Monoclinic SnGe2Se6 from first principles

The starting structure is a calculated one from the Alexandria database (agm003495767).

How was it computed?
VASP relaxed the cell in HSE06, with PBE PAW potentials (Ge_d, Se, Sn_d), a 500 eV cutoff, Gaussian smearing of 0.02 eV, 25% exact exchange screened at 0.2 1/Å, and energies, forces and stresses corrected to twice the k-points along each axis by r2SCAN's change. A copy was also relaxed with r2SCAN (VASP) and the machine-learned potential PET-MAD-S 1.6+D3(BJ).

Computing times, on virtual CPUs of a shared AMD EPYC server
Method | k-points | One run
HSE06 (VASP) | 2×2×3 | not given
r2SCAN (VASP) | 3×3×4 | not given
GLLB-SC (GPAW) | 3×3×4 | 6.3 min on 2 CPUs
mTASK (VASP) | 3×3×4 | not given
M06-SX (VASP) | 2×2×2 | not given
PET-MAD-S 1.6+D3(BJ) | n/a | under 1 s on 1 CPU
One run is the wall time to compute the 18-atom cell from scratch, at fixed geometry with those k-points, plus any analysis of its bands, orbitals and charges, which differs between methods. Semilocal runs correct the energies, forces and stresses of HSE06 (VASP) for a coarse k-mesh, and a single run's time leaves them out.

The HSE06 k-mesh is coarse, which can put its gap about 0.05 eV off.

Where are the atoms?
{"space_group": "C2/c (No. 15)", "abc_angstrom": [13.608, 13.744, 6.325], "angles": [90, 115.39, 90], "sites": [["Ge", "8f", 0.2879, 0.0801, 0.1593], ["Se", "8f", 0.1041, 0.0865, 0.0941], ["Se", "8f", 0.1249, 0.7158, 0.1012], ["Se", "8f", 0.1521, 0.4294, 0.1382], ["Sn", "4e", 0, 0.2018, 0.75]]}

Sn has 4 Se at 2.54 to 2.57 Å; Ge has 4 Se at 2.35 to 2.39 Å.

What does the calculation predict?
Property | HSE06 | r2SCAN | PET-MAD-S 1.6+D3(BJ)
Band gap (eV) | 2.15 | 1.53 | n/a
Formation energy (eV/atom) | −0.296 | −0.297 | −0.300
Volume per atom (Å³) | 29.68 | 29.16 | 27.94
Bulk modulus (GPa) | n/a | n/a | 23
Harmonic-mean electron mass (m_e) | n/a | 0.313 | n/a

PBEsol in the program VASP disagrees on the harmonic-mean electron mass, giving 0.206 m_e.

What is known of its stability?
At 0 K, PET-MAD-S 1.6+D3(BJ) finds no imaginary vibration in a supercell of 36 atoms.